Relaxed structures: MgBe4Au3

In MgBe4Au3, every Mg atom was replaced by Cd or In. Each began in the structure of MgBe4Au3, and the atoms and the lattice relaxed within its symmetry.

CdBe4Au3 (R3), relaxed in PBE (VASP):
{"group": "R3", "cell": {"a": 6.626, "c": 8.524}, "sites": [["Au", "9b", 0.1008, 0.7127, 0.0516], ["Be", "3a", 0, 0, 0.1688], ["Be", "9b", 0.0199, 0.2376, 0.6073], ["Cd", "3a", 0, 0, 0.8546]]}

InBe4Au3 (R3), relaxed in PBE (VASP):
{"group": "R3", "cell": {"a": 6.682, "c": 8.556}, "sites": [["Au", "9b", 0.1071, 0.7214, 0.0516], ["Be", "3a", 0, 0, 0.1694], ["Be", "9b", 0.0139, 0.2358, 0.6071], ["In", "3a", 0, 0, 0.8544]]}
